Relaxed structures: Ti3V2N4

In Ti3V2N4 at 4 GPa, every V atom was replaced by Cr or Ta. Each began in the structure of Ti3V2N4, and the atoms and the lattice relaxed at 4 GPa within its symmetry.

Ti3V2N4 (C2/m), at 4 GPa, relaxed in r2SCAN+SOC (our DFT code):
{"group": "C2/m", "cell": {"a": 9.713, "b": 2.933, "c": 7.341, "beta": 122.3}, "sites": [["N", "4i", 0.1006, 0.5, 0.9022], ["N", "4i", 0.208, 0, 0.2994], ["Ti", "2a", 0, 0, 0], ["Ti", "4i", 0.1804, 0, 0.7807], ["V", "4i", 0.1199, 0.5, 0.3941]]}

Ti3V2N4 (C2/m), at 4 GPa, relaxed in TM (VASP):
{"group": "C2/m", "cell": {"a": 9.724, "b": 2.935, "c": 7.333, "beta": 122.1}, "sites": [["N", "4i", 0.1016, 0.5, 0.9032], ["N", "4i", 0.2071, 0, 0.2995], ["Ti", "2a", 0, 0, 0], ["Ti", "4i", 0.1811, 0, 0.7801], ["V", "4i", 0.1178, 0.5, 0.3944]]}

Ti3V2N4 (C2/m), at 4 GPa, relaxed in HSE06 (our DFT code):
{"group": "C2/m", "cell": {"a": 9.651, "b": 2.911, "c": 7.348, "beta": 122.73}, "sites": [["N", "4i", 0.1006, 0.5, 0.9029], ["N", "4i", 0.2093, 0, 0.2962], ["Ti", "2a", 0, 0, 0], ["Ti", "4i", 0.1758, 0, 0.7781], ["V", "4i", 0.1245, 0.5, 0.3958]]}

Ti3V2N4 (C2/m), at 4 GPa, relaxed in BLYP (SIESTA):
{"group": "C2/m", "cell": {"a": 9.882, "b": 2.987, "c": 7.46, "beta": 122.12}, "sites": [["N", "4i", 0.1, 0.5, 0.9009], ["N", "4i", 0.2082, 0, 0.3008], ["Ti", "2a", 0, 0, 0], ["Ti", "4i", 0.1829, 0, 0.7834], ["V", "4i", 0.1189, 0.5, 0.3936]]}

Ti3Cr2N4 (C2/m), at 4 GPa, relaxed in r2SCAN (our DFT code):
{"group": "C2/m", "cell": {"a": 9.844, "b": 2.893, "c": 7.396, "beta": 124.88}, "sites": [["Cr", "4i", 0.1282, 0.5, 0.3858], ["N", "4i", 0.0979, 0.5, 0.8996], ["N", "4i", 0.2192, 0, 0.3056], ["Ti", "2a", 0, 0, 0], ["Ti", "4i", 0.1677, 0, 0.7688]]}

Ti3Cr2N4 (C2/m), at 4 GPa, relaxed in PBEsol (our DFT code):
{"group": "C2/m", "cell": {"a": 9.781, "b": 2.885, "c": 7.344, "beta": 124.85}, "sites": [["Cr", "4i", 0.1265, 0.5, 0.3837], ["N", "4i", 0.0986, 0.5, 0.8998], ["N", "4i", 0.2192, 0, 0.3078], ["Ti", "2a", 0, 0, 0], ["Ti", "4i", 0.1737, 0, 0.775]]}

Ti3Cr2N4 (C2/m), at 4 GPa, relaxed in HSE06 (our DFT code):
{"group": "C2/m", "cell": {"a": 9.789, "b": 2.865, "c": 7.367, "beta": 125.02}, "sites": [["Cr", "4i", 0.1305, 0.5, 0.3853], ["N", "4i", 0.0986, 0.5, 0.9015], ["N", "4i", 0.2211, 0, 0.305], ["Ti", "2a", 0, 0, 0], ["Ti", "4i", 0.1632, 0, 0.7636]]}

Ti3Ta2N4 (C2/m), at 4 GPa, relaxed in r2SCAN (our DFT code):
{"group": "C2/m", "cell": {"a": 9.908, "b": 2.989, "c": 7.451, "beta": 119.61}, "sites": [["N", "4i", 0.1032, 0.5, 0.9055], ["N", "4i", 0.1988, 0, 0.2893], ["Ta", "4i", 0.1019, 0.5, 0.4016], ["Ti", "2a", 0, 0, 0], ["Ti", "4i", 0.196, 0, 0.7985]]}

Ti3Ta2N4 (C2/m), at 4 GPa, relaxed in PBEsol (our DFT code):
{"group": "C2/m", "cell": {"a": 9.841, "b": 2.983, "c": 7.383, "beta": 119.43}, "sites": [["N", "4i", 0.103, 0.5, 0.9038], ["N", "4i", 0.1991, 0, 0.2911], ["Ta", "4i", 0.1018, 0.5, 0.4001], ["Ti", "2a", 0, 0, 0], ["Ti", "4i", 0.2008, 0, 0.8038]]}

Ti3Ta2N4 (C2/m), at 4 GPa, relaxed in r2SCAN+SOC (our DFT code):
{"group": "C2/m", "cell": {"a": 9.909, "b": 2.988, "c": 7.449, "beta": 119.61}, "sites": [["N", "4i", 0.1032, 0.5, 0.9054], ["N", "4i", 0.1987, 0, 0.2895], ["Ta", "4i", 0.1018, 0.5, 0.4017], ["Ti", "2a", 0, 0, 0], ["Ti", "4i", 0.1962, 0, 0.7986]]}

Ti3Ta2N4 (C2/m), at 4 GPa, relaxed in TM (VASP):
{"group": "C2/m", "cell": {"a": 9.901, "b": 2.997, "c": 7.449, "beta": 119.62}, "sites": [["N", "4i", 0.1036, 0.5, 0.9059], ["N", "4i", 0.199, 0, 0.2895], ["Ta", "4i", 0.1028, 0.5, 0.4009], ["Ti", "2a", 0, 0, 0], ["Ti", "4i", 0.1958, 0, 0.7979]]}

Ti3Ta2N4 (C2/m), at 4 GPa, relaxed in HSE06 (our DFT code):
{"group": "C2/m", "cell": {"a": 9.838, "b": 2.982, "c": 7.44, "beta": 119.73}, "sites": [["N", "4i", 0.1042, 0.5, 0.9073], ["N", "4i", 0.1998, 0, 0.2868], ["Ta", "4i", 0.104, 0.5, 0.4003], ["Ti", "2a", 0, 0, 0], ["Ti", "4i", 0.1941, 0, 0.797]]}

Ti3Ta2N4 (C2/m), at 4 GPa, relaxed in BLYP (SIESTA):
{"group": "C2/m", "cell": {"a": 10.109, "b": 3.033, "c": 7.542, "beta": 119.43}, "sites": [["N", "4i", 0.1022, 0.5, 0.9022], ["N", "4i", 0.1988, 0, 0.2937], ["Ta", "4i", 0.0982, 0.5, 0.4031], ["Ti", "2a", 0, 0, 0], ["Ti", "4i", 0.2016, 0, 0.8048]]}
